Relaxed structures: HfZrGe2As2

In HfZrGe2As2, every Hf atom was replaced by Sc, Ti or Nb. Each began in the structure of HfZrGe2As2, and the atoms and the lattice relaxed within its symmetry.

HfZrGe2As2 (P4mm), relaxed in WC (GPAW):
{"group": "P4mm", "cell": {"a": 3.654, "c": 8.24}, "sites": [["As", "1a", 0, 0, 0.3458], ["As", "1b", 0.5, 0.5, 0.1123], ["Ge", "2c", 0, 0.5, 0.7311], ["Hf", "1a", 0, 0, 0.0003], ["Zr", "1b", 0.5, 0.5, 0.4611]]}

HfZrGe2As2 (P4mm), relaxed in HSE06 (our DFT code):
{"group": "P4mm", "cell": {"a": 3.649, "c": 8.338}, "sites": [["As", "1a", 0, 0, 0.3433], ["As", "1b", 0.5, 0.5, 0.1152], ["Ge", "2c", 0, 0.5, 0.731], ["Hf", "1a", 0, 0, 0.0002], ["Zr", "1b", 0.5, 0.5, 0.4611]]}

HfZrGe2As2 (P4mm), relaxed in optB88-vdW (CP2K):
{"group": "P4mm", "cell": {"a": 3.73, "c": 8.366}, "sites": [["As", "1a", 0, 0, 0.348], ["As", "1b", 0.5, 0.5, 0.1085], ["Ge", "2c", 0, 0.5, 0.7316], ["Hf", "1a", 0, 0, 0.0019], ["Zr", "1b", 0.5, 0.5, 0.4602]]}

ScZrGe2As2 (P4mm), relaxed in WC (GPAW):
{"group": "P4mm", "cell": {"a": 3.701, "c": 8.161}, "sites": [["As", "1a", 0, 0, 0.359], ["As", "1b", 0.5, 0.5, 0.1012], ["Ge", "2c", 0, 0.5, 0.7295], ["Sc", "1a", 0, 0, 0.0087], ["Zr", "1b", 0.5, 0.5, 0.454]]}

ScZrGe2As2 (P4mm), relaxed in r2SCAN (our DFT code):
{"group": "P4mm", "cell": {"a": 3.723, "c": 8.288}, "sites": [["As", "1a", 0, 0, 0.3607], ["As", "1b", 0.5, 0.5, 0.1009], ["Ge", "2c", 0, 0.5, 0.7286], ["Sc", "1a", 0, 0, 0.0104], ["Zr", "1b", 0.5, 0.5, 0.4526]]}

ScZrGe2As2 (P4mm), relaxed in OFR2 (VASP):
{"group": "P4mm", "cell": {"a": 3.7, "c": 8.228}, "sites": [["As", "1a", 0, 0, 0.359], ["As", "1b", 0.5, 0.5, 0.1028], ["Ge", "2c", 0, 0.5, 0.7287], ["Sc", "1a", 0, 0, 0.0092], ["Zr", "1b", 0.5, 0.5, 0.4534]]}

ScZrGe2As2 (P4mm), relaxed in HSE06 (our DFT code):
{"group": "P4mm", "cell": {"a": 3.684, "c": 8.373}, "sites": [["As", "1a", 0, 0, 0.3569], ["As", "1b", 0.5, 0.5, 0.1101], ["Ge", "2c", 0, 0.5, 0.7277], ["Sc", "1a", 0, 0, 0.0063], ["Zr", "1b", 0.5, 0.5, 0.4531]]}

TiZrGe2As2 (P4mm), relaxed in WC (GPAW):
{"group": "P4mm", "cell": {"a": 3.597, "c": 8.068}, "sites": [["As", "1a", 0, 0, 0.3361], ["As", "1b", 0.5, 0.5, 0.1054], ["Ge", "2c", 0, 0.5, 0.7398], ["Ti", "1a", 0, 0, 0.9984], ["Zr", "1b", 0.5, 0.5, 0.4623]]}

TiZrGe2As2 (P4mm), relaxed in r2SCAN (our DFT code):
{"group": "P4mm", "cell": {"a": 3.616, "c": 8.151}, "sites": [["As", "1a", 0, 0, 0.3374], ["As", "1b", 0.5, 0.5, 0.1038], ["Ge", "2c", 0, 0.5, 0.74], ["Ti", "1a", 0, 0, 0.9993], ["Zr", "1b", 0.5, 0.5, 0.4614]]}

TiZrGe2As2 (P4mm), relaxed in OFR2 (VASP):
{"group": "P4mm", "cell": {"a": 3.6, "c": 8.091}, "sites": [["As", "1a", 0, 0, 0.3371], ["As", "1b", 0.5, 0.5, 0.1042], ["Ge", "2c", 0, 0.5, 0.7398], ["Ti", "1a", 0, 0, 0.9994], ["Zr", "1b", 0.5, 0.5, 0.4615]]}

TiZrGe2As2 (P4mm), relaxed in HSE06 (our DFT code):
{"group": "P4mm", "cell": {"a": 3.59, "c": 8.141}, "sites": [["As", "1a", 0, 0, 0.3342], ["As", "1b", 0.5, 0.5, 0.1062], ["Ge", "2c", 0, 0.5, 0.7403], ["Ti", "1a", 0, 0, 0.9984], ["Zr", "1b", 0.5, 0.5, 0.4624]]}

NbZrGe2As2 (P4mm), relaxed in WC (GPAW):
{"group": "P4mm", "cell": {"a": 3.607, "c": 8.108}, "sites": [["As", "1a", 0, 0, 0.3352], ["As", "1b", 0.5, 0.5, 0.1158], ["Ge", "2c", 0, 0.5, 0.7369], ["Nb", "1a", 0, 0, 0.9932], ["Zr", "1b", 0.5, 0.5, 0.4639]]}

NbZrGe2As2 (P4mm), relaxed in r2SCAN (our DFT code):
{"group": "P4mm", "cell": {"a": 3.631, "c": 8.165}, "sites": [["As", "1a", 0, 0, 0.336], ["As", "1b", 0.5, 0.5, 0.1148], ["Ge", "2c", 0, 0.5, 0.7374], ["Nb", "1a", 0, 0, 0.9933], ["Zr", "1b", 0.5, 0.5, 0.4627]]}

NbZrGe2As2 (P4mm), relaxed in OFR2 (VASP):
{"group": "P4mm", "cell": {"a": 3.613, "c": 8.113}, "sites": [["As", "1a", 0, 0, 0.3356], ["As", "1b", 0.5, 0.5, 0.1153], ["Ge", "2c", 0, 0.5, 0.7372], ["Nb", "1a", 0, 0, 0.9934], ["Zr", "1b", 0.5, 0.5, 0.4631]]}

NbZrGe2As2 (P4mm), relaxed in HSE06 (our DFT code):
{"group": "P4mm", "cell": {"a": 3.609, "c": 8.137}, "sites": [["As", "1a", 0, 0, 0.3348], ["As", "1b", 0.5, 0.5, 0.1149], ["Ge", "2c", 0, 0.5, 0.738], ["Nb", "1a", 0, 0, 0.9933], ["Zr", "1b", 0.5, 0.5, 0.4629]]}

NbZrGe2As2 (P4mm), relaxed in optB88-vdW (CP2K):
{"group": "P4mm", "cell": {"a": 3.69, "c": 8.239}, "sites": [["As", "1a", 0, 0, 0.3388], ["As", "1b", 0.5, 0.5, 0.1138], ["Ge", "2c", 0, 0.5, 0.7367], ["Nb", "1a", 0, 0, 0.9933], ["Zr", "1b", 0.5, 0.5, 0.4625]]}

NbZrGe2As2 (P4mm), held on the lattice of HfZrGe2As2, relaxed in PBEsol (our DFT code):
{"group": "P4mm", "cell": {"a": 3.644, "c": 8.227}, "sites": [["As", "1a", 0, 0, 0.3345], ["As", "1b", 0.5, 0.5, 0.116], ["Ge", "2c", 0, 0.5, 0.7375], ["Nb", "1a", 0, 0, 0.9929], ["Zr", "1b", 0.5, 0.5, 0.4634]]}

NbZrGe2As2 (P4mm), held on the lattice of HfZrGe2As2, relaxed in WC (GPAW):
{"group": "P4mm", "cell": {"a": 3.654, "c": 8.24}, "sites": [["As", "1a", 0, 0, 0.3356], ["As", "1b", 0.5, 0.5, 0.115], ["Ge", "2c", 0, 0.5, 0.7375], ["Nb", "1a", 0, 0, 0.9929], ["Zr", "1b", 0.5, 0.5, 0.4633]]}

NbZrGe2As2 (P4mm), held on the lattice of HfZrGe2As2, relaxed in r2SCAN (our DFT code):
{"group": "P4mm", "cell": {"a": 3.672, "c": 8.319}, "sites": [["As", "1a", 0, 0, 0.3367], ["As", "1b", 0.5, 0.5, 0.1138], ["Ge", "2c", 0, 0.5, 0.7381], ["Nb", "1a", 0, 0, 0.9929], ["Zr", "1b", 0.5, 0.5, 0.4621]]}

NbZrGe2As2 (P4mm), held on the lattice of HfZrGe2As2, relaxed in OFR2 (VASP):
{"group": "P4mm", "cell": {"a": 3.653, "c": 8.253}, "sites": [["As", "1a", 0, 0, 0.336], ["As", "1b", 0.5, 0.5, 0.1147], ["Ge", "2c", 0, 0.5, 0.7377], ["Nb", "1a", 0, 0, 0.9931], ["Zr", "1b", 0.5, 0.5, 0.4626]]}

NbZrGe2As2 (P4mm), held on the lattice of HfZrGe2As2, relaxed in HSE06 (our DFT code):
{"group": "P4mm", "cell": {"a": 3.649, "c": 8.338}, "sites": [["As", "1a", 0, 0, 0.3347], ["As", "1b", 0.5, 0.5, 0.1141], ["Ge", "2c", 0, 0.5, 0.7389], ["Nb", "1a", 0, 0, 0.9928], ["Zr", "1b", 0.5, 0.5, 0.4624]]}
